Monoclinic HfZrSi2C4 from first principles

HfZrSi2C4 was modelled from HfSiC2 (Cm; itself made from SiC by substitution) by replacing 50% of the Hf by Zr in an ordered pattern.

Our DFT code relaxed the cell in PBEsol, with our DFT code's soft PAW datasets, plane waves to 420 eV, Gaussian smearing of 0.02 eV. That geometry also served for the hybrid PBE0@PBE (GPAW). A copy was also relaxed with the machine-learned potential PET-MAD-S 1.6.

Computing times, on virtual CPUs of a shared Intel Xeon (Granite Rapids) server
Method | k-points | One run
PBEsol (our DFT code) | 8×5×8 | 4.7 min on 2 CPUs
r2SCAN+rVV10 (our DFT code) | 8×5×8 | 2.2 min on 4 CPUs
PBE0@PBE (GPAW) | 4×3×4 | not given
PET-MAD-S 1.6 | n/a | under 1 s on 1 CPU
One run is the wall time to compute the 16-atom cell from scratch, at fixed geometry with those k-points, plus any analysis of its bands, orbitals and charges, which differs between methods.

The PBE0@PBE k-mesh misses a band edge, which was reached by a step of 0.10 eV along the PBEsol bands. The formation energy's elemental references include diamond-cubic C.

Property | PBEsol | PBE0@PBE | PET-MAD-S 1.6
Band gap (eV) | 0.54 | 1.84 | n/a
Formation energy (eV/atom) | −0.055 | n/a | −0.193
Volume per atom (Å³) | 12.61 | n/a | 12.66
Bulk modulus (GPa) | n/a | n/a | 176

In PBEsol the gap is indirect; the valence edge is mainly C p and Zr d.

At 0 K, PET-MAD-S 1.6 finds no imaginary vibration in a supercell of 32 atoms.

The crystal is monoclinic (Cm). Its primitive cell in extended XYZ format, in Å:
16
Lattice="3.291 0.0003 0.0008 -0.0014 1.428 5.6252 -1.6447 -10.8091 0.3532" pbc="T T T"
C 0 -7.257 4.588
C 1.645 -2.237 1.94
C 0 -4.578 1.343
C 0 -0.025 0.002
C 1.646 -7.439 1.368
C -0.001 -1.669 4.312
C 1.645 -4.847 3.898
C 1.645 0.69 3.059
Si 0 -9.088 5.009
Si 1.645 -4.055 2.149
Si 1.645 -6.43 5.099
Si 1.645 -1.162 3.424
Hf 0 -6.504 2.435
Hf 0 -2.131 0.634
Zr 1.646 -9.573 2.123
Zr -0.001 -3.735 4.88